Crystal record: HgTeWO6 (P-421m)

The starting structure is that of CdTeMoO6 (P-42_1m), with Cd replaced by Hg and Mo replaced by W.

Structure relaxed by PBE in the program VASP. Also run on that structure: the hybrid HSE06@PBE (GPAW). Relaxed separately: the machine-learned potential PET-OMAD-S.

The HSE06@PBE k-mesh misses a band edge, which was reached by a step of 0.18 eV along the PBE bands. Spin-orbit coupling is left out of the properties listed below, though the crystal holds Hg, Te and W.

The crystal is tetragonal (P-421m). Its primitive cell in extended XYZ format, in Å:
18
Lattice="5.3596 0 0 0 5.3596 0 0 0 9.5455" pbc="T T T"
O 3.664 0.984 0.687
O 1.696 4.376 0.687
O 1.037 3.717 3.526
O 4.323 1.643 3.526
O 4.187 1.508 6.893
O 1.172 3.852 6.893
O 3.717 4.323 6.019
O 1.508 1.172 2.652
O 1.643 1.037 6.019
O 4.376 3.664 8.858
O 0.984 1.696 8.858
O 3.852 4.187 2.652
Te 2.68 0 7.275
Te 0 2.68 2.271
W 2.68 0 1.75
W 0 2.68 7.796
Hg 0 0 4.773
Hg 2.68 2.68 4.773

At 0 K, PBE finds no imaginary vibration at the zone centre.

Property | Method and value
Band gap (eV) | PBE gives 2.29, HSE06@PBE gives 3.76
Formation energy (eV/atom) | PBE gives −1.344
Volume per atom (Å³) | PBE gives 15.23, PET-OMAD-S gives 14.22
Bulk modulus (GPa) | PBE gives 41, PET-OMAD-S gives 57
Harmonic-mean electron mass (m_e) | PBE gives 0.869

In PBE the gap is indirect; the valence edge is mainly O p; the conduction edge is mainly Hg s and O p.

Computing times, on virtual CPUs of a shared server
Method | k-points | One run
PBE (VASP) | 4×4×2 | not given
HSE06@PBE (GPAW) | 2×2×1 | 72 s on 4 CPUs
PET-OMAD-S | n/a | under 1 s on 1 CPU
One run is the wall time to compute the 18-atom cell from scratch, at fixed geometry with those k-points, plus any analysis of its bands, orbitals and charges, which differs between methods.